Tetragonal Cu4CdMgSn2S8 from first principles

Cu4CdMgSn2S8 was derived from Cu4CdZnSn2S8 (P-42m) by replacing Zn by Mg.

We optimised the atoms and lattice with plane-wave PBEsol in Quantum ESPRESSO, keeping the symmetry. We then ran the hybrid r2SCANh (VASP) and SCAN (VASP) on the result. For comparison we relaxed it with the machine-learned potential PET-OMat-S.

Computing times, on virtual CPUs of a shared server
Method | k-points | One run
PBEsol (Quantum ESPRESSO) | 4×4×2 | 5.3 min on 8 CPUs
SCAN (VASP) | 4×4×2 | not given
r2SCANh (VASP) | 3×3×1 | not given
PET-OMat-S | n/a | under 1 s on 1 CPU
One run is the wall time to compute the 16-atom cell from scratch, at fixed geometry with those k-points, plus any analysis of its bands, orbitals and charges, which differs between methods.

The formation energy's elemental references include the S8 molecule.

data_Cu4CdMgSn2S8
_symmetry_space_group_name_H-M 'P-42m'
_symmetry_Int_Tables_number 111
_cell_length_a 5.512
_cell_length_b 5.512
_cell_length_c 10.783
_cell_angle_alpha 90
_cell_angle_beta 90
_cell_angle_gamma 90
loop_
_atom_site_label
_atom_site_fract_x
_atom_site_fract_y
_atom_site_fract_z
S1 0.2562 0.7438 0.1426
S2 0.2484 0.2484 0.3627
Cu1 0 0.5 0.2529
Mg1 0.5 0.5 0.5
Cd1 0 0 0
Sn1 0.5 0.5 0
Sn2 0 0 0.5

Mg has 4 S at 2.46 Å; Cd has 4 S at 2.52 Å; Cu has 4 S at 2.28 Å.

Band gap (eV): PBEsol gives 0.12, r2SCANh gives 1.14, SCAN gives 0.41
Formation energy (eV/atom): PBEsol gives −0.537, PET-OMat-S gives −0.516
Volume per atom (Å³): PBEsol gives 20.47, PET-OMat-S gives 21.37
Bulk modulus (GPa): PET-OMat-S gives 63

The PBEsol gap is so narrow that the bands may be crossed or inverted.

At 0 K, PET-OMat-S finds no imaginary vibration in a supercell of 64 atoms.